Trigonal Nb3Co2Mo2 from first principles

This crystal was derived from Nb3W2Mo2 (R-3m) by replacing W by Co.

How was it computed?
We optimised the atoms and lattice with plane-wave r2SCAN, keeping the symmetry. For comparison we relaxed it with the hybrid HSE06 and PBEsol.

Computing times, on virtual CPUs of a shared AMD EPYC server
Method | k-points | One run
r2SCAN | 11×11×11 | 93 s on 2 CPUs
PBEsol | 11×11×11 | 94 s on 1 CPU
r2SCAN+rVV10 | 11×11×11 | 66 s on 2 CPUs
HSE06 | 9×9×9 | 80 s on 16 CPUs
HISS | 9×9×9 | 94 s on 16 CPUs
One run is the wall time to compute the 7-atom cell from scratch, at fixed geometry with those k-points, plus any analysis of its bands, orbitals and charges, which differs between methods.

r2SCAN tends to overstate a metal's moments. HSE06 tends to make a metal's bands too wide and its moments too large, so a GGA is often nearer to measurement. The density of states is a broadened average over interpolated bands, and can be 20% or more from the value at the Fermi level itself. The spins were started parallel, and another order may lie lower.

Where are the atoms?
{"space_group": "R-3m (No. 166, hexagonal axes)", "abc_angstrom": [4.459, 4.459, 18.709], "angles": [90, 90, 120], "sites": [["Nb", "3a", 0, 0, 0], ["Nb", "6c", 0, 0, 0.1422], ["Mo", "6c", 0, 0, 0.2857], ["Co", "6c", 0, 0, 0.4291]]}

What does the calculation predict?
Property | Method and value
Formation energy (eV/atom) | r2SCAN gives 0.159, HSE06 gives 0.145, PBEsol gives 0.151
Spin moment per atom (μB) | r2SCAN gives 0.56, HSE06 gives 0.58, PBEsol gives 0.41
Volume per atom (Å³) | r2SCAN gives 15.34, HSE06 gives 15.55, PBEsol gives 14.80
Density of states at E_F (states/eV per atom) | r2SCAN gives 0.79, HSE06 gives 0.65, PBEsol gives 1.10
Highest phonon at Γ (cm⁻¹) | PBEsol gives 256

It has no band gap in r2SCAN, and the states at the Fermi level are mainly Nb d, Mo d and Co d. It has none in HSE06 or HISS either.

What is known of its stability?
At 0 K, PBEsol finds no imaginary vibration at the zone centre. In r2SCAN it is unstable against its elements.